Relaxed structures: AuBiTe2

In AuBiTe2, every Bi atom was replaced by Y, In or Sb. Each began in the structure of AuBiTe2, and the atoms and the lattice relaxed within its symmetry.

AuBiTe2 (P3m1), unstable to distortion according to a learned potential, relaxed in LDA (VASP):
{"group": "P3m1", "cell": {"a": 4.54, "c": 7.79}, "sites": [["Au", "1a", 0, 0, 0.4729], ["Bi", "1c", "2/3", "1/3", 0.0315], ["Te", "1a", 0, 0, 0.8302], ["Te", "1c", "2/3", "1/3", 0.4194]]}

AuSbTe2 (P3m1), unstable to distortion according to a learned potential, relaxed in LDA (VASP):
{"group": "P3m1", "cell": {"a": 4.509, "c": 7.696}, "sites": [["Au", "1a", 0, 0, 0.4784], ["Sb", "1c", "2/3", "1/3", 0.0289], ["Te", "1a", 0, 0, 0.8337], ["Te", "1c", "2/3", "1/3", 0.413]]}

AuYTe2 (P3m1), held on the lattice of AuBiTe2, relaxed in PBEsol (GPAW):
{"group": "P3m1", "cell": {"a": 4.585, "c": 7.789}, "sites": [["Au", "1a", 0, 0, 0.306], ["Te", "1a", 0, 0, 0.9202], ["Te", "1c", "2/3", "1/3", 0.4457], ["Y", "1c", "2/3", "1/3", 0.0821]]}
